Crystal record: Sr4Ir4AlSnSi2 (I4mm)

This crystal was built from Sr2Ir2GaSi (P4mm) by replacing Ga by Al, then replacing 50% of the Al by Sn in an ordered pattern.

The geometry is from r2SCAN (our DFT code, 500 eV cutoff) under symmetry constraints. Values from the hybrid HSE06 (our DFT code), PBEsol (our DFT code) and the machine-learned potential MACE-MPA-0 follow a separate relaxation.

Computing times, on virtual CPUs of a shared AMD EPYC server
Method | k-points | One run
r2SCAN (our DFT code) | 5×5×5 | 83 s on 1 CPU
r2SCAN (VASP) | 5×5×5 | not given
PBEsol (our DFT code) | 5×5×5 | 41 s on 1 CPU
LAK (VASP) | 5×5×5 | not given
mBEEF (VASP) | 5×5×5 | not given
HSE06 (our DFT code) | 5×5×5 | 65 s on 6 CPUs
MACE-MPA-0 | n/a | under 1 s on 1 CPU
One run is the wall time to compute the 12-atom cell from scratch, at fixed geometry with those k-points, plus any analysis of its bands, orbitals and charges, which differs between methods.

HSE06 tends to make a metal's bands too wide and its moments too large, so a GGA is often nearer to measurement. The density of states is a broadened average over interpolated bands, and can be 20% or more from the value at the Fermi level itself.

The crystal is tetragonal (I4mm). Its primitive cell in extended XYZ format, in Å:
12
Lattice="4.2798 -4.2798 0 4.2798 4.2798 0 0 4.2798 7.8329" pbc="T T T"
Si 2.14 2.14 6.522
Si 6.42 2.14 6.522
Sn 4.28 4.28 3.821
Al 4.28 0 4.133
Sr 4.28 4.28 7.789
Sr 4.28 0 7.79
Sr 2.14 2.14 2.82
Sr 6.42 2.14 2.82
Ir 2.134 4.28 5.417
Ir 6.425 4.28 5.417
Ir 4.28 2.134 5.417
Ir 4.28 6.425 5.417

Property | r2SCAN | HSE06 | PBEsol | MACE-MPA-0
Formation energy (eV/atom) | −0.692 | −0.707 | −0.622 | −0.609
Volume per atom (Å³) | 23.91 | 24.15 | 23.11 | 24.62
Bulk modulus (GPa) | n/a | 38 | 53 | 42
Density of states within 0.4 eV of E_F (states/eV per atom) | 0.49 | 0.44 | 0.52 | n/a
Shear modulus (GPa) | n/a | 32 | 39 | 31
Debye temperature from elasticity (K) | n/a | 234 | 257 | 230

It has no band gap in r2SCAN. It has none in HSE06 either.

At 0 K, r2SCAN finds no imaginary vibration at the zone centre.